Relaxed structures: SnGe2SeTe2

A uniaxial stress strained SnGe2SeTe2 along [010]. Positive strain is tensile. Indices refer to the conventional cell of the ordered crystal (Cm). On the tetragonal axes of the simpler crystal in which Ge and Se aren't told apart, [010] is of the type <100>. The atoms and the rest of the lattice relaxed, so that the only stress is the imposed one.

SnGe2SeTe2 (Cm), relaxed in r2SCAN (VASP):
{"group": "Cm", "cell": {"a": 18.658, "b": 4.205, "c": 4.39, "beta": 99.19}, "sites": [["Ge", "2a", 0.0053, 0, 0.0266], ["Ge", "2a", 0.1731, 0.5, 0.6794], ["Se", "2a", 0.3158, 0.5, 0.7596], ["Sn", "2a", 0.332, 0, 0.3428], ["Te", "2a", 0.1561, 0, 0.0971], ["Te", "2a", 0.4967, 0, 0.4476]]}

SnGe2SeTe2 (Cm), relaxed in LDA (CP2K):
{"group": "Cm", "cell": {"a": 18.212, "b": 4.149, "c": 4.237, "beta": 101.66}, "sites": [["Ge", "2a", 0.1731, 0.5, 0.6735], ["Ge", "2a", 0.4986, 0.5, 0.0043], ["Se", "2a", 0.3221, 0.5, 0.7821], ["Sn", "2a", 0.3317, 0, 0.3384], ["Te", "2a", 0.1553, 0, 0.1047], ["Te", "2a", 0.4983, 0, 0.4501]]}

SnGe2SeTe2 (Cm), -1.5% uniaxial strain along [010], relaxed in r2SCAN (VASP) (doubtful):
{"group": "Cm", "cell": {"a": 18.674, "b": 4.14, "c": 4.445, "beta": 99.22}, "sites": [["Ge", "2a", 0.0055, 0, 0.0297], ["Ge", "2a", 0.1727, 0.5, 0.6797], ["Se", "2a", 0.3155, 0.5, 0.7565], ["Sn", "2a", 0.3318, 0, 0.3432], ["Te", "2a", 0.1563, 0, 0.096], ["Te", "2a", 0.4972, 0, 0.4479]]}

SnGe2SeTe2 (Cm), -1.5% uniaxial strain along [010], relaxed in PBEsol (VASP):
{"group": "Cm", "cell": {"a": 18.319, "b": 4.113, "c": 4.282, "beta": 102.49}, "sites": [["Ge", "2a", 0.1715, 0.5, 0.6709], ["Ge", "2a", 0.4969, 0.5, 0.0009], ["Se", "2a", 0.3237, 0.5, 0.787], ["Sn", "2a", 0.3312, 0, 0.334], ["Te", "2a", 0.0005, 0.5, 0.4534], ["Te", "2a", 0.1553, 0, 0.1068]]}

SnGe2SeTe2 (Cm), -1.5% uniaxial strain along [010], relaxed in LDA (CP2K):
{"group": "Cm", "cell": {"a": 18.213, "b": 4.086, "c": 4.279, "beta": 101.9}, "sites": [["Ge", "2a", 0.1728, 0.5, 0.6742], ["Ge", "2a", 0.498, 0.5, 0.0047], ["Se", "2a", 0.3226, 0.5, 0.7819], ["Sn", "2a", 0.3315, 0, 0.34], ["Te", "2a", 0.1553, 0, 0.1032], ["Te", "2a", 0.4987, 0, 0.4489]]}

SnGe2SeTe2 (Cm), -0.75% uniaxial strain along [010], relaxed in r2SCAN (VASP) (doubtful):
{"group": "Cm", "cell": {"a": 18.672, "b": 4.172, "c": 4.419, "beta": 99.13}, "sites": [["Ge", "2a", 0.3271, 0, 0.3205], ["Ge", "2a", 0.4944, 0.5, 0.9711], ["Se", "2a", 0.1846, 0, 0.2428], ["Sn", "2a", 0.1681, 0.5, 0.6576], ["Te", "2a", 0.0031, 0.5, 0.5516], ["Te", "2a", 0.3438, 0.5, 0.9032]]}

SnGe2SeTe2 (Cm), -0.75% uniaxial strain along [010], relaxed in PBEsol (VASP):
{"group": "Cm", "cell": {"a": 18.319, "b": 4.144, "c": 4.26, "beta": 102.35}, "sites": [["Ge", "2a", 0.0027, 0, 0.9992], ["Ge", "2a", 0.3283, 0, 0.3295], ["Se", "2a", 0.1768, 0, 0.213], ["Sn", "2a", 0.1687, 0.5, 0.6668], ["Te", "2a", 0.3448, 0.5, 0.8923], ["Te", "2a", 0.4998, 0, 0.5461]]}

SnGe2SeTe2 (Cm), -0.75% uniaxial strain along [010], relaxed in LDA (CP2K):
{"group": "Cm", "cell": {"a": 18.212, "b": 4.118, "c": 4.258, "beta": 101.77}, "sites": [["Ge", "2a", 0.0017, 0, 0.9953], ["Ge", "2a", 0.327, 0, 0.3263], ["Se", "2a", 0.1777, 0, 0.218], ["Sn", "2a", 0.1684, 0.5, 0.6605], ["Te", "2a", 0.0015, 0.5, 0.5506], ["Te", "2a", 0.3447, 0.5, 0.8963]]}

SnGe2SeTe2 (Cm), +0.75% uniaxial strain along [010], relaxed in r2SCAN (VASP) (doubtful):
{"group": "Cm", "cell": {"a": 18.66, "b": 4.235, "c": 4.369, "beta": 99.01}, "sites": [["Ge", "2a", 0.3267, 0, 0.321], ["Ge", "2a", 0.4944, 0.5, 0.9734], ["Se", "2a", 0.1846, 0, 0.2408], ["Sn", "2a", 0.1679, 0.5, 0.6584], ["Te", "2a", 0.0035, 0.5, 0.5514], ["Te", "2a", 0.3439, 0.5, 0.9019]]}

SnGe2SeTe2 (Cm), +0.75% uniaxial strain along [010], relaxed in PBEsol (VASP):
{"group": "Cm", "cell": {"a": 18.321, "b": 4.207, "c": 4.219, "beta": 102.11}, "sites": [["Ge", "2a", 0.1721, 0.5, 0.6695], ["Ge", "2a", 0.4982, 0.5, 0.0006], ["Se", "2a", 0.3224, 0.5, 0.7869], ["Sn", "2a", 0.3315, 0, 0.3315], ["Te", "2a", 0.1552, 0, 0.1093], ["Te", "2a", 0.4997, 0, 0.4553]]}

SnGe2SeTe2 (Cm), +0.75% uniaxial strain along [010], relaxed in LDA (CP2K):
{"group": "Cm", "cell": {"a": 18.216, "b": 4.18, "c": 4.216, "beta": 101.53}, "sites": [["Ge", "2a", 0.0009, 0, 0.996], ["Ge", "2a", 0.3267, 0, 0.3272], ["Se", "2a", 0.1784, 0, 0.2178], ["Sn", "2a", 0.1682, 0.5, 0.6627], ["Te", "2a", 0.002, 0.5, 0.549], ["Te", "2a", 0.3448, 0.5, 0.8943]]}

SnGe2SeTe2 (Cm), +1.5% uniaxial strain along [010], relaxed in r2SCAN (VASP) (doubtful):
{"group": "Cm", "cell": {"a": 18.653, "b": 4.266, "c": 4.346, "beta": 98.9}, "sites": [["Ge", "2a", 0.0057, 0, 0.0256], ["Ge", "2a", 0.1736, 0.5, 0.6787], ["Se", "2a", 0.3154, 0.5, 0.7601], ["Sn", "2a", 0.3321, 0, 0.3411], ["Te", "2a", 0.156, 0, 0.0987], ["Te", "2a", 0.4962, 0, 0.4489]]}

SnGe2SeTe2 (Cm), +1.5% uniaxial strain along [010], relaxed in PBEsol (VASP):
{"group": "Cm", "cell": {"a": 18.323, "b": 4.238, "c": 4.199, "beta": 101.99}, "sites": [["Ge", "2a", 0.0014, 0, 0.9996], ["Ge", "2a", 0.3277, 0, 0.3309], ["Se", "2a", 0.178, 0, 0.2132], ["Sn", "2a", 0.1684, 0.5, 0.6694], ["Te", "2a", 0.0006, 0.5, 0.5441], ["Te", "2a", 0.3449, 0.5, 0.8898]]}

SnGe2SeTe2 (Cm), +1.5% uniaxial strain along [010], relaxed in LDA (CP2K):
{"group": "Cm", "cell": {"a": 18.214, "b": 4.211, "c": 4.197, "beta": 101.43}, "sites": [["Ge", "2a", 0.0007, 0, 0.9963], ["Ge", "2a", 0.3265, 0, 0.3273], ["Se", "2a", 0.1786, 0, 0.2178], ["Sn", "2a", 0.1681, 0.5, 0.6632], ["Te", "2a", 0.0022, 0.5, 0.5485], ["Te", "2a", 0.3448, 0.5, 0.8937]]}

SnGe2SeTe2 (Cm), +1.5% uniaxial strain along [010], other dimensions held, relaxed in r2SCAN (VASP) (doubtful):
{"group": "Cm", "cell": {"a": 18.668, "b": 4.266, "c": 4.394, "beta": 99.07}, "sites": [["Ge", "2a", 0.0054, 0, 0.0276], ["Ge", "2a", 0.1734, 0.5, 0.6803], ["Se", "2a", 0.3156, 0.5, 0.7586], ["Sn", "2a", 0.332, 0, 0.3455], ["Te", "2a", 0.156, 0, 0.0954], ["Te", "2a", 0.4966, 0, 0.4457]]}

SnGe2SeTe2 (Cm), +1.5% uniaxial strain along [010], other dimensions held, relaxed in PBEsol (VASP):
{"group": "Cm", "cell": {"a": 18.32, "b": 4.238, "c": 4.239, "beta": 102.23}, "sites": [["Ge", "2a", 0.172, 0.5, 0.6709], ["Ge", "2a", 0.4979, 0.5, 0.0016], ["Se", "2a", 0.3227, 0.5, 0.7859], ["Sn", "2a", 0.3314, 0, 0.3359], ["Te", "2a", 0.1552, 0, 0.1064], ["Te", "2a", 0.4999, 0, 0.4522]]}

SnGe2SeTe2 (Cm), +1.5% uniaxial strain along [010], other dimensions held, relaxed in LDA (CP2K):
{"group": "Cm", "cell": {"a": 18.215, "b": 4.211, "c": 4.237, "beta": 101.68}, "sites": [["Ge", "2a", 0.1732, 0.5, 0.674], ["Ge", "2a", 0.4988, 0.5, 0.0054], ["Se", "2a", 0.3218, 0.5, 0.7808], ["Sn", "2a", 0.3317, 0, 0.3405], ["Te", "2a", 0.1552, 0, 0.1035], ["Te", "2a", 0.4982, 0, 0.4487]]}
